Relaxed structures: SrAg2Zn

Films of SrAg2Zn with (11-20) faces were cut to different thicknesses. Each has the bulk's composition, and bare surfaces. Indices refer to the conventional cell of the ordered crystal (R3m). The in-plane lattice was held at the bulk's, and all atoms relaxed.

SrAg2Zn (R3m), relaxed in PBEsol (our DFT code):
{"group": "R3m", "cell": {"a": 4.544, "c": 15.789}, "sites": [["Ag", "3a", 0, 0, 0.5199], ["Ag", "3a", 0, 0, 0.8004], ["Sr", "3a", 0, 0, 0.0003], ["Zn", "3a", 0, 0, 0.1995]]}

SrAg2Zn (R3m), relaxed in r2SCAN+rVV10 (our DFT code):
{"group": "R3m", "cell": {"a": 4.558, "c": 15.903}, "sites": [["Ag", "3a", 0, 0, 0.5199], ["Ag", "3a", 0, 0, 0.7999], ["Sr", "3a", 0, 0, 0.0003], ["Zn", "3a", 0, 0, 0.2]]}

SrAg2Zn (R3m), relaxed in LDA (SIESTA):
{"group": "R3m", "cell": {"a": 4.505, "c": 15.517}, "sites": [["Ag", "3a", 0, 0, 0.5191], ["Ag", "3a", 0, 0, 0.7993], ["Sr", "3a", 0, 0, 0.001], ["Zn", "3a", 0, 0, 0.2007]]}

The (11-20) surface of SrAg2Zn (R3m), 4.5 Å film, relaxed in r2SCAN (our DFT code):
8
Lattice="7.5327 -0.0392 0 -1.9304 5.6592 0 0 0 15.2721" pbc="T T F"
Ag 5.014 0.542 6.446
Ag 6.394 3.001 6.434
Zn 0.573 5.105 6.576
Sr 2.762 2.801 6.713
Sr 5.563 5.611 8.559
Zn 5.304 2.256 8.696
Ag 3.593 0.191 8.838
Ag 0.282 3.391 8.826

The (11-20) surface of SrAg2Zn (R3m), 4.5 Å film, relaxed in PBEsol (our DFT code):
8
Lattice="7.4316 0.0008 0 -1.8749 5.5735 0 0 0 15.2721" pbc="T T F"
Ag 4.951 0.558 6.446
Ag 6.337 2.978 6.45
Zn 0.578 5.046 6.562
Sr 2.74 2.792 6.744
Sr 7.393 0.005 8.528
Zn 5.231 2.26 8.71
Ag 3.558 0.191 8.822
Ag 0.297 3.344 8.826

The (11-20) surface of SrAg2Zn (R3m), 4.5 Å film, relaxed in r2SCAN+rVV10 (our DFT code):
8
Lattice="7.4701 -0.0149 0 -1.8964 5.6063 0 0 0 15.2721" pbc="T T F"
Ag 6.346 3.004 6.44
Ag 4.993 0.54 6.455
Zn 0.573 5.074 6.577
Sr 2.745 2.784 6.677
Sr 5.532 5.579 8.595
Zn 5.256 2.263 8.695
Ag 3.559 0.208 8.832
Ag 0.309 3.35 8.817

The (11-20) surface of SrAg2Zn (R3m), 4.5 Å film, relaxed in LDA (SIESTA):
8
Lattice="7.3354 0.0324 0 -1.8269 5.4935 0 0 0 15.2721" pbc="T T F"
Ag 4.899 0.569 6.432
Ag 6.29 2.941 6.463
Zn 0.571 5.001 6.552
Sr 2.704 2.777 6.76
Sr 7.285 0.047 8.512
Zn 5.152 2.27 8.72
Ag 3.536 0.178 8.809
Ag 0.318 3.3 8.84

The (11-20) surface of SrAg2Zn (R3m), 6.8 Å film, relaxed in r2SCAN (our DFT code) (doubtful: the cells may differ in a second way, such as a distortion that only some of them made, so their differences needn't come from the stated change):
12
Lattice="7.5327 -0.0392 0 -1.9304 5.6592 0 0 0 17.5442" pbc="T T F"
Sr 2.954 2.882 6.153
Zn 0.578 4.991 6.719
Ag 4.88 0.477 6.774
Ag -0.94 2.83 6.781
Ag 2.758 0.982 8.772
Zn 5.006 2.285 8.772
Ag 1.003 3.263 8.772
Sr 5.451 5.533 8.772
Ag 4.88 0.477 10.77
Ag -0.94 2.83 10.763
Zn 0.578 4.991 10.826
Sr 2.954 2.882 11.391

The (11-20) surface of SrAg2Zn (R3m), 6.8 Å film, relaxed in PBEsol (our DFT code) (doubtful: the cells may differ in a second way, such as a distortion that only some of them made, so their differences needn't come from the stated change):
12
Lattice="7.4316 0.0008 0 -1.8749 5.5735 0 0 0 17.5442" pbc="T T F"
Sr 2.927 2.865 6.19
Zn 0.572 4.936 6.712
Ag 4.819 0.491 6.79
Ag -0.904 2.768 6.776
Ag 2.743 0.966 8.772
Zn 4.965 2.288 8.772
Ag 1 3.246 8.772
Sr 5.413 5.496 8.772
Ag 4.819 0.491 10.754
Ag -0.904 2.768 10.768
Zn 0.572 4.936 10.832
Sr 2.927 2.865 11.354

The (11-20) surface of SrAg2Zn (R3m), 6.8 Å film, relaxed in r2SCAN+rVV10 (our DFT code) (doubtful: the cells may differ in a second way, such as a distortion that only some of them made, so their differences needn't come from the stated change):
12
Lattice="7.4701 -0.0149 0 -1.8964 5.6063 0 0 0 17.5442" pbc="T T F"
Sr 2.936 2.858 6.125
Zn 0.57 4.964 6.706
Ag 4.841 0.476 6.795
Ag -0.907 2.787 6.804
Ag 2.73 0.982 8.772
Zn 4.958 2.292 8.772
Ag 1.039 3.283 8.772
Sr 5.422 5.504 8.772
Ag 4.841 0.476 10.749
Ag -0.907 2.787 10.741
Zn 0.57 4.964 10.838
Sr 2.936 2.858 11.419

The (11-20) surface of SrAg2Zn (R3m), 6.8 Å film, relaxed in LDA (SIESTA) (doubtful: the cells may differ in a second way, such as a distortion that only some of them made, so their differences needn't come from the stated change):
12
Lattice="7.3354 0.0324 0 -1.8269 5.4935 0 0 0 17.5442" pbc="T T F"
Sr 2.896 2.847 6.222
Zn 0.559 4.903 6.69
Ag 4.767 0.483 6.818
Ag -0.86 2.711 6.804
Ag 2.708 0.946 8.772
Zn 4.909 2.281 8.772
Ag 1.022 3.261 8.772
Sr 5.359 5.424 8.772
Ag 4.767 0.483 10.726
Ag -0.86 2.711 10.74
Zn 0.559 4.903 10.854
Sr 2.896 2.847 11.322

The (11-20) surface of SrAg2Zn (R3m), 9.1 Å film, relaxed in r2SCAN (our DFT code):
16
Lattice="7.5327 -0.0392 0 -1.9304 5.6592 0 0 0 19.8162" pbc="T T F"
Ag 4.99 0.514 6.526
Sr 2.806 2.804 6.523
Ag 6.496 2.885 6.565
Zn 0.561 5.048 6.571
Sr 7.514 -0.014 8.684
Ag 3.436 0.324 8.834
Zn 5.175 2.28 8.757
Ag 0.436 3.397 8.833
Ag 5.168 0.547 10.983
Ag 6.237 3.134 10.982
Sr 2.783 2.835 11.132
Zn 0.443 5.13 11.059
Zn 5.293 2.198 13.246
Ag 3.694 0.075 13.251
Ag 0.259 3.363 13.29
Sr -1.925 5.653 13.293

The (11-20) surface of SrAg2Zn (R3m), 9.1 Å film, relaxed in PBEsol (our DFT code):
16
Lattice="7.4316 0.0008 0 -1.8749 5.5735 0 0 0 19.8162" pbc="T T F"
Ag 4.933 0.533 6.541
Sr 2.783 2.8 6.576
Ag 6.422 2.88 6.578
Zn 0.556 5.001 6.576
Sr 7.413 0.02 8.696
Ag 3.401 0.326 8.827
Zn 5.131 2.274 8.774
Ag 0.445 3.339 8.84
Ag 5.098 0.553 10.976
Ag 6.179 3.113 10.99
Zn 0.478 5.06 11.043
Sr 2.76 2.806 11.12
Sr 0.005 0.012 13.24
Ag 3.643 0.093 13.238
Zn 5.209 2.214 13.24
Ag 0.28 3.32 13.275

The (11-20) surface of SrAg2Zn (R3m), 9.1 Å film, relaxed in r2SCAN+rVV10 (our DFT code):
16
Lattice="7.4701 -0.0149 0 -1.8964 5.6063 0 0 0 19.8162" pbc="T T F"
Ag 4.963 0.518 6.543
Sr 2.789 2.792 6.514
Ag 6.451 2.884 6.575
Zn 0.558 5.022 6.577
Sr 7.45 0.009 8.693
Ag 3.409 0.329 8.836
Zn 5.134 2.284 8.762
Ag 0.453 3.358 8.838
Ag 5.136 0.547 10.978
Ag 6.196 3.125 10.98
Sr 2.767 2.82 11.124
Zn 0.451 5.095 11.054
Ag 3.665 0.088 13.241
Zn 5.242 2.211 13.239
Ag 0.28 3.328 13.273
Sr -1.894 5.602 13.302

The (11-20) surface of SrAg2Zn (R3m), 9.1 Å film, relaxed in LDA (SIESTA):
16
Lattice="7.3354 0.0324 0 -1.8269 5.4935 0 0 0 19.8162" pbc="T T F"
Ag 4.896 0.552 6.532
Sr 2.756 2.797 6.635
Ag 6.317 2.903 6.591
Zn 0.543 4.974 6.571
Sr 7.306 0.04 8.72
Ag 3.414 0.275 8.818
Zn 5.077 2.27 8.791
Ag 0.445 3.271 8.834
Ag 5.026 0.54 10.982
Ag 6.169 3.038 10.999
Zn 0.496 5.001 11.025
Sr 2.725 2.771 11.097
Sr 0.002 0.034 13.181
Ag 3.562 0.14 13.225
Zn 5.124 2.243 13.245
Ag 0.315 3.282 13.285
